Relaxed structures: Tl2BiSbS4

In Tl2BiSbS4, every Tl atom was replaced by K or In. Each began in the structure of Tl2BiSbS4, and the atoms and the lattice relaxed within its symmetry.

K2BiSbS4 (C2/m), held on the lattice of Tl2BiSbS4, relaxed in PBEsol (VASP):
{"group": "C2/m", "cell": {"a": 14.631, "b": 4.036, "c": 6.991, "beta": 99.16}, "sites": [["Bi", "2a", 0, 0, 0], ["K", "4i", 0.2483, 0.5, 0.2503], ["S", "4i", 0.1054, 0, 0.3747], ["S", "4i", 0.1073, 0.5, 0.8628], ["Sb", "2d", 0, 0.5, 0.5]]}
